Crystal record: CoNi5 (C2/m)

The starting structure is that of Ni (Fm-3m), with 1/6 of the Ni replaced by Co in one ordered arrangement.

PBEsol: plane-wave DFT (VASP), gave the structure
PET-OMat-S: machine-learned potential, relaxed for itself
r2SCAN-L: meta-GGA DFT (VASP), at the PBEsol geometry

Computing times, on virtual CPUs of a shared AMD EPYC server
Method | k-points | One run
PBEsol (VASP) | 11×11×10 | not given
r2SCAN-L (VASP) | 11×11×10 | not given
PET-OMat-S | n/a | under 1 s on 1 CPU
PBEsol+DMFT (w2dynamics) | 10×10×8 | 13 min on 16 CPUs
One run is the wall time to compute the 6-atom cell from scratch, at fixed geometry with those k-points, plus any analysis of its bands, orbitals and charges, which differs between methods. DMFT's k-points and times are for primitive cells, which can have fewer atoms, and one run covers its bands and all the iterations of its loop.

r2SCAN-L is an orbital-free form of r2SCAN, which takes the density's Laplacian in place of the kinetic energy density. The density of states is a broadened average over interpolated bands, and can be 20% or more from the value at the Fermi level itself. Bulk CoNi5 was computed with parallel spins. At its relaxed geometry under PBEsol, one antiparallel start ends about 65 meV per magnetic atom higher, and no other order was tried.

data_CoNi5
_symmetry_space_group_name_H-M 'C2/m'
_symmetry_Int_Tables_number 12
_cell_length_a 4.24
_cell_length_b 7.339
_cell_length_c 4.242
_cell_angle_alpha 90
_cell_angle_beta 109.56
_cell_angle_gamma 90
loop_
_atom_site_label
_atom_site_fract_x
_atom_site_fract_y
_atom_site_fract_z
Co1 0 0.5 0.5
Ni1 0 0.3342 0
Ni2 0 0.1663 0.5
Ni3 0 0 0

At 0 K, PET-OMat-S finds no imaginary vibration in a supercell of 48 atoms.

Formation energy (eV/atom): PBEsol gives −0.002, PET-OMat-S gives −0.003
Spin moment per atom (μB): PBEsol gives 0.79, r2SCAN-L gives 0.83
Volume per atom (Å³): PBEsol gives 10.36, PET-OMat-S gives 10.77
Bulk modulus (GPa): PET-OMat-S gives 197
Density of states at E_F (states/eV per atom): PBEsol gives 1.31, r2SCAN-L gives 1.14

It has no band gap in PBEsol, and the states at the Fermi level are mainly Ni d. PBEsol in the program GPAW has no result, as it didn't converge within the allowed steps. Dynamical mean-field theory (PBEsol+DMFT in w2dynamics; U = 7.3 eV and J = 0.88 eV on Co d; U = 8.5 eV and J = 0.93 eV on Ni d) describes the paramagnet at 600 K. Such results depend on U and J. The paramagnet is a metal whose quasiparticles are damped, so its mass enhancement is rough. It has a mass enhancement of 2.5 and unscreened d moments of up to 1.3 μB.